Relaxed structures: Au7AgIn6Sn2

One point defect at a time was put into Au7AgIn6Sn2: Au-on-In antisite (site 4 of 4); In interstitial. The perfect cell has 32 atoms. Its lattice was held, and the atoms relaxed.

A neutral Au-on-In antisite (site 4 of 4) in Au7AgIn6Sn2 (Pmm2), 32-atom cell, relaxed in r2SCAN:
32
Lattice="7.5113 0 0 0 -8.5632 0 -3.7556 0 -10.6023" pbc="T T T"
Au -1.597 -4.282 -9.663
Au -1.696 0 -9.685
Au 2.054 -4.282 -9.638
Au 2.12 0 -9.623
In 0.137 -6.446 -9.105
In 3.905 -6.39 -9.118
In 3.905 -2.174 -9.118
In 0.137 -2.117 -9.105
Sn -1.687 -4.282 -6.882
Sn 2.009 -4.282 -6.852
Sn -1.746 0 -6.924
Sn 2.052 0 -6.84
Au 0.202 -6.455 -6.287
Au 3.979 -6.403 -6.309
Au 3.979 -2.161 -6.309
Au 0.202 -2.108 -6.287
Ag 3.829 0 -4.394
Au -0.142 -4.282 -4.332
Au 3.309 -4.282 -4.328
Ag -0.469 0 -4.342
In 1.668 -6.531 -3.738
In 1.668 -2.032 -3.738
In 5.336 -6.167 -3.647
In 5.336 -2.396 -3.647
In -0.116 0 -1.558
In 3.663 0 -1.585
In -0.067 -4.282 -1.538
Au 3.649 -4.282 -1.539
Au 1.753 -6.406 -0.964
Au 1.753 -2.157 -0.964
Au 5.483 -6.422 -0.91
Au 5.483 -2.141 -0.91

A neutral Au-on-In antisite (site 4 of 4) in Au7AgIn6Sn2 (Pmm2), 32-atom cell, relaxed in PBEsol:
32
Lattice="7.2791 0 0 0 -8.6525 0 -3.6396 0 -10.5012" pbc="T T T"
Au -1.572 -4.326 -9.589
Au -2.039 0 -9.602
Au 2.024 0 -9.571
Au 1.566 -4.326 -9.545
In 0.002 -6.671 -9.026
In 3.653 -6.302 -9.04
In 3.653 -2.35 -9.04
In 0.002 -1.981 -9.026
Sn -1.847 0 -6.864
Sn -1.764 -4.326 -6.8
Sn 1.798 -4.326 -6.789
Sn 1.87 0 -6.779
Au 0.004 -6.541 -6.192
Au 3.669 -6.465 -6.208
Au 3.669 -2.188 -6.208
Au 0.004 -2.112 -6.192
Au 0.175 -4.326 -4.304
Au 3.298 -4.326 -4.277
Ag -0.377 0 -4.297
Ag 3.909 0 -4.344
In 1.777 -6.681 -3.72
In 5.358 -6.188 -3.65
In 5.358 -2.465 -3.65
In 1.777 -1.972 -3.72
In 0.006 0 -1.555
In 0.096 -4.326 -1.512
Au 3.676 -4.326 -1.526
In 3.71 0 -1.541
Au 1.9 -6.49 -0.944
Au 5.489 -6.455 -0.9
Au 1.9 -2.163 -0.944
Au 5.489 -2.198 -0.9

A neutral In interstitial in Au7AgIn6Sn2 (Pmm2), 32-atom cell, relaxed in r2SCAN:
33
Lattice="7.5113 0 0 0 -8.5632 0 -3.7556 0 -10.6023" pbc="T T T"
Au 1.686 -0.022 -9.77
Au -1.896 -4.308 -9.706
Au 2.072 -4.306 -9.726
Au -1.575 -0.019 -9.475
In 0.103 -6.298 -9.13
In 0.083 -2.307 -9.143
In 3.791 -2.087 -9.125
In 3.83 -6.445 -9.016
Sn -1.852 -4.305 -7.003
Sn 2.08 -0.035 -7.047
Sn 1.94 -4.266 -6.923
Sn -1.74 -8.546 -6.761
Au 0.015 -6.313 -6.383
Au 0.01 -2.245 -6.353
Au 3.931 -2.13 -6.385
Au 3.86 -6.462 -6.249
Ag 0.5 -8.527 -4.781
Au 3.379 -4.199 -4.407
Ag 3.53 -0.107 -4.43
Au 0.288 -4.337 -4.313
In 5.556 -5.928 -4.007
In 5.625 -2.608 -4.041
In 1.95 -6.461 -3.708
In 1.741 -2.112 -3.63
In 5.966 -8.554 -2.981
In 3.78 -4.009 -1.566
In 0.04 -4.526 -1.524
In 3.522 -0.239 -1.456
Au 5.374 -6.364 -1.11
Au 5.893 -2.183 -1.086
Au 2.263 -6.337 -0.999
In 0.24 -8.245 -0.866
Au 1.615 -2.179 -0.908

A neutral In interstitial in Au7AgIn6Sn2 (Pmm2), 32-atom cell, relaxed in PBEsol:
33
Lattice="7.2791 0 0 0 -8.6525 0 -3.6396 0 -10.5012" pbc="T T T"
Au 2.095 -4.321 -9.688
Au 1.52 -0.038 -9.716
Au -1.993 -4.392 -9.607
Au -1.443 -8.629 -9.378
In 0.024 -2.404 -9.098
In 0.118 -6.274 -9.035
In 3.705 -2.041 -9.001
In 3.646 -6.587 -8.893
Sn 1.978 -0.199 -7.029
Sn -1.797 -4.481 -6.891
Sn 1.904 -4.145 -6.91
Sn -1.699 -8.496 -6.667
Au 0.227 -6.384 -6.311
Au -0.12 -2.25 -6.307
Au 3.945 -2.146 -6.278
Au 3.542 -6.54 -6.146
Ag 0.511 -8.646 -4.761
Au 3.252 -4.235 -4.376
Ag 3.432 -0.12 -4.405
Au 0.288 -4.363 -4.344
In 5.368 -5.991 -3.969
In 5.454 -2.624 -3.908
In 1.87 -6.543 -3.66
In 1.673 -2.128 -3.581
In 5.82 -8.604 -2.974
In 0.061 -4.6 -1.578
In 3.693 -4.058 -1.53
In 3.386 -0.245 -1.504
Au 5.218 -6.454 -1.082
Au 5.794 -2.174 -1.08
Au 2.222 -6.407 -0.973
Au 1.588 -2.227 -0.864
In 0.232 -8.349 -0.806
